Relaxed structures: Al4CN2O

One point defect at a time was put into Al4CN2O: N vacancy; C-on-N antisite; O vacancy. The perfect cell has 40 atoms. Its lattice was held, and the atoms relaxed.

Al4CN2O (I-42m), relaxed in r2SCAN+D3(BJ):
{"group": "I-42m", "cell": {"a": 4.376, "c": 8.934}, "sites": [["Al", "8i", 0.2443, 0.2443, 0.1277], ["C", "2a", 0, 0, 0], ["N", "4d", 0, 0.5, 0.25], ["O", "2b", 0, 0, 0.5]]}

A neutral N vacancy in Al4CN2O (I-42m), 40-atom cell, spin-polarized, relaxed in r2SCAN:
{"group": "I-4", "cell": {"a": 9.823, "c": 8.953}, "sites": [["Al", "8g", 0.0488, 0.6558, 0.8763], ["Al", "8g", 0.0492, 0.6464, 0.3784], ["Al", "8g", 0.0498, 0.1528, 0.6185], ["Al", "8g", 0.0515, 0.1488, 0.1223], ["Al", "8g", 0.2459, 0.7524, 0.6202], ["C", "2c", 0, 0.5, 0.25], ["C", "8g", 0.0986, 0.8035, 0.7475], ["N", "2a", 0, 0, 0], ["N", "8g", 0.1005, 0.2992, 0], ["N", "8g", 0.1013, 0.304, 0.5011], ["O", "2d", 0, 0.5, 0.75], ["O", "8g", 0.1014, 0.7988, 0.2487]]}

A neutral N vacancy in Al4CN2O (I-42m), 40-atom cell, spin-polarized, relaxed in PBEsol (doubtful):
{"group": "I-4", "cell": {"a": 9.832, "c": 8.98}, "sites": [["Al", "8g", 0.0491, 0.6465, 0.3788], ["Al", "8g", 0.0495, 0.6552, 0.8765], ["Al", "8g", 0.05, 0.1523, 0.6207], ["Al", "8g", 0.0514, 0.1491, 0.1215], ["Al", "8g", 0.2461, 0.7519, 0.6198], ["C", "2c", 0, 0.5, 0.25], ["C", "8g", 0.0993, 0.8033, 0.7477], ["N", "2a", 0, 0, 0], ["N", "8g", 0.0999, 0.2996, 0.9999], ["N", "8g", 0.1009, 0.3022, 0.5013], ["O", "2d", 0, 0.5, 0.75], ["O", "8g", 0.1011, 0.799, 0.2492]]}

A neutral N vacancy in Al4CN2O (I-42m), 40-atom cell, spin-polarized, relaxed in r2SCAN+D3(BJ):
{"group": "I-4", "cell": {"a": 9.785, "c": 8.934}, "sites": [["Al", "8g", 0.0488, 0.6558, 0.8761], ["Al", "8g", 0.0492, 0.6465, 0.3785], ["Al", "8g", 0.0498, 0.1522, 0.6182], ["Al", "8g", 0.0513, 0.1488, 0.1223], ["Al", "8g", 0.246, 0.7524, 0.6204], ["C", "2c", 0, 0.5, 0.25], ["C", "8g", 0.0985, 0.8037, 0.7474], ["N", "2a", 0, 0, 0], ["N", "8g", 0.1004, 0.2992, 0.9999], ["N", "8g", 0.1014, 0.3038, 0.5012], ["O", "2d", 0, 0.5, 0.75], ["O", "8g", 0.1014, 0.7987, 0.2488]]}

A neutral C-on-N antisite in Al4CN2O (I-42m), 40-atom cell, spin-polarized, relaxed in r2SCAN:
{"group": "I-4", "cell": {"a": 9.823, "c": 8.953}, "sites": [["Al", "8g", 0.0473, 0.6543, 0.8783], ["Al", "8g", 0.0493, 0.6463, 0.3772], ["Al", "8g", 0.0495, 0.1574, 0.621], ["Al", "8g", 0.0528, 0.1485, 0.123], ["Al", "8g", 0.2472, 0.2475, 0.3787], ["C", "2b", 0, 0, 0.5], ["C", "2c", 0, 0.5, 0.25], ["C", "8g", 0.0999, 0.7998, 0.75], ["N", "2a", 0, 0, 0], ["N", "8g", 0.1008, 0.3058, 0.5001], ["N", "8g", 0.1022, 0.299, 0.0007], ["O", "2d", 0, 0.5, 0.75], ["O", "8g", 0.1014, 0.7982, 0.248]]}

A neutral C-on-N antisite in Al4CN2O (I-42m), 40-atom cell, spin-polarized, relaxed in PBEsol:
{"group": "I-4", "cell": {"a": 9.832, "c": 8.98}, "sites": [["Al", "8g", 0.0471, 0.6539, 0.8782], ["Al", "8g", 0.0493, 0.6468, 0.3772], ["Al", "8g", 0.0496, 0.1565, 0.6213], ["Al", "8g", 0.0524, 0.1488, 0.1228], ["Al", "8g", 0.247, 0.2477, 0.379], ["C", "2b", 0, 0, 0.5], ["C", "2c", 0, 0.5, 0.25], ["C", "8g", 0.1001, 0.7998, 0.7502], ["N", "2a", 0, 0, 0], ["N", "8g", 0.1007, 0.3057, 0.5005], ["N", "8g", 0.1024, 0.2991, 0.0007], ["O", "2d", 0, 0.5, 0.75], ["O", "8g", 0.1014, 0.7981, 0.2474]]}

A neutral C-on-N antisite in Al4CN2O (I-42m), 40-atom cell, spin-polarized, relaxed in r2SCAN+D3(BJ):
{"group": "I-4", "cell": {"a": 9.785, "c": 8.934}, "sites": [["Al", "8g", 0.0472, 0.6542, 0.8782], ["Al", "8g", 0.0493, 0.6464, 0.3772], ["Al", "8g", 0.0497, 0.1574, 0.6211], ["Al", "8g", 0.0526, 0.1486, 0.123], ["Al", "8g", 0.2472, 0.2476, 0.3787], ["C", "2b", 0, 0, 0.5], ["C", "2c", 0, 0.5, 0.25], ["C", "8g", 0.0999, 0.7998, 0.7499], ["N", "2a", 0, 0, 0], ["N", "8g", 0.1008, 0.3059, 0.5001], ["N", "8g", 0.1023, 0.299, 0.0007], ["O", "2d", 0, 0.5, 0.75], ["O", "8g", 0.1014, 0.7982, 0.248]]}

A neutral O vacancy in Al4CN2O (I-42m), 40-atom cell, relaxed in r2SCAN:
{"group": "I-4", "cell": {"a": 9.823, "c": 8.953}, "sites": [["Al", "8g", 0.0467, 0.6517, 0.3716], ["Al", "8g", 0.0487, 0.1467, 0.1272], ["Al", "8g", 0.0505, 0.1513, 0.63], ["Al", "8g", 0.0546, 0.6479, 0.8728], ["Al", "8g", 0.2462, 0.2498, 0.3728], ["C", "2a", 0, 0, 0], ["C", "8g", 0.0989, 0.2978, 0.5001], ["N", "2c", 0, 0.5, 0.25], ["N", "2d", 0, 0.5, 0.75], ["N", "8g", 0.1005, 0.7987, 0.2478], ["N", "8g", 0.1007, 0.7991, 0.752], ["O", "8g", 0.0996, 0.3008, 0]]}

A neutral O vacancy in Al4CN2O (I-42m), 40-atom cell, relaxed in PBEsol:
{"group": "I-4", "cell": {"a": 9.832, "c": 8.98}, "sites": [["Al", "8g", 0.0469, 0.6517, 0.3716], ["Al", "8g", 0.0488, 0.147, 0.1272], ["Al", "8g", 0.0502, 0.1503, 0.6297], ["Al", "8g", 0.0545, 0.648, 0.8727], ["Al", "8g", 0.2466, 0.2497, 0.3727], ["C", "2a", 0, 0, 0], ["C", "8g", 0.0989, 0.2974, 0.5002], ["N", "2c", 0, 0.5, 0.25], ["N", "2d", 0, 0.5, 0.75], ["N", "8g", 0.1004, 0.7988, 0.2478], ["N", "8g", 0.1007, 0.7992, 0.7519], ["O", "8g", 0.0995, 0.3009, 0.9999]]}

A neutral O vacancy in Al4CN2O (I-42m), 40-atom cell, relaxed in r2SCAN+D3(BJ):
{"group": "I-4", "cell": {"a": 9.785, "c": 8.934}, "sites": [["Al", "8g", 0.0468, 0.6517, 0.3717], ["Al", "8g", 0.0488, 0.1468, 0.1272], ["Al", "8g", 0.0503, 0.1507, 0.6296], ["Al", "8g", 0.0546, 0.648, 0.8728], ["Al", "8g", 0.2464, 0.2498, 0.3728], ["C", "2a", 0, 0, 0], ["C", "8g", 0.099, 0.2976, 0.5001], ["N", "2c", 0, 0.5, 0.25], ["N", "2d", 0, 0.5, 0.75], ["N", "8g", 0.1004, 0.7988, 0.2479], ["N", "8g", 0.1007, 0.7992, 0.7519], ["O", "8g", 0.0995, 0.3008, 0]]}
